Relaxed structures: SnSiO4

In SnSiO4, every Sn atom was replaced by Ge or Hf. Each began in the structure of SnSiO4, and the atoms and the lattice relaxed within its symmetry.

GeSiO4 (P2), held on the lattice of SnSiO4, relaxed in PBEsol (VASP):
{"group": "P2", "cell": {"a": 5.752, "b": 4.985, "c": 9.32, "beta": 91.77}, "sites": [["Ge", "1b", 0, 0.0376, 0.5], ["Ge", "2e", 0.3414, 0.2358, 0.24], ["O", "2e", 0.1367, 0.7211, 0.8861], ["O", "2e", 0.1636, 0.2455, 0.3897], ["O", "2e", 0.1831, 0.8366, 0.6069], ["O", "2e", 0.1881, 0.3402, 0.0857], ["O", "2e", 0.4138, 0.4332, 0.7216], ["O", "2e", 0.455, 0.9181, 0.2048], ["Si", "1a", 0, 0.5325, 0], ["Si", "2e", 0.3165, 0.7345, 0.7534]]}
